Computed properties of Ta2WSn (Ama2)

Ta2WSn was derived from Nb3Sn (Pm-3n) by replacing Nb by W, then replacing 66.7% of the W by Ta in an ordered pattern.

Method
VASP relaxed the cell in r2SCAN, with PBE PAW potentials (Sn_d, Ta_pv, W_sv), a 450 eV cutoff, Gaussian smearing of 0.1 eV. That geometry also served for the hybrid HSE06 (VASP). A copy was also relaxed with PBEsol (GPAW) and the machine-learned potential MACE-MPA-0.

Computing times, on virtual CPUs of a shared Intel Xeon server
Method | k-points | One run
r2SCAN (VASP) | 7×7×7 | not given
r2SCAN (GPAW) | 7×7×7 | 2.5 min on 8 CPUs
PBEsol (GPAW) | 7×7×7 | 3.8 min on 2 CPUs
rSCAN (GPAW) | 7×7×7 | 4.8 min on 4 CPUs
r2SCAN-L (VASP) | 7×7×7 | not given
HSE06 (VASP) | 6×6×6 | not given
HSEsol (VASP) | 6×6×6 | not given
MACE-MPA-0 | n/a | under 1 s on 1 CPU
One run is the wall time to compute the 8-atom cell from scratch, at fixed geometry with those k-points, plus any analysis of its bands, orbitals and charges, which differs between methods. HSE06 (VASP) takes its exact exchange from every second k-point along each axis. HSEsol (VASP) takes its exact exchange from every second k-point along each axis.

HSE06 tends to make a metal's bands too wide and its moments too large, so a GGA is often nearer to measurement. The density of states is a broadened average over interpolated bands, and can be 20% or more from the value at the Fermi level itself.

Structure
The crystal is orthorhombic, Ama2 (No. 40), with a = 5.234 Å, b = 7.392 Å, c = 7.385 Å. Its sites are Ta 4a (0, 0, 0.501), 4b (1/4, 0.126, 0.125); W 4b (1/4, 0.374, 0.374); Sn 4b (3/4, 0.249, 0.250).

Properties
Method | Formation energy (eV/atom) | Volume per atom (Å³) | Bulk modulus (GPa) | Density of states within 0.4 eV of E_F (states/eV per atom)
r2SCAN | −0.001 | 17.86 | n/a | 0.45
HSE06 | n/a | n/a | n/a | 0.31
PBEsol | −0.030 | 17.52 | n/a | 0.53
MACE-MPA-0 | 0.011 | 17.89 | 236 | n/a

It has no band gap in r2SCAN, and the states at the Fermi level are mainly Ta d and W d. It has none in HSE06 or HSEsol either.

Stability
At 0 K, MACE-MPA-0 finds no imaginary vibration in a supercell of 64 atoms. Its r2SCAN energy of mixing from W3Sn and Ta3Sn in the Pm-3n structure is −83 meV/atom.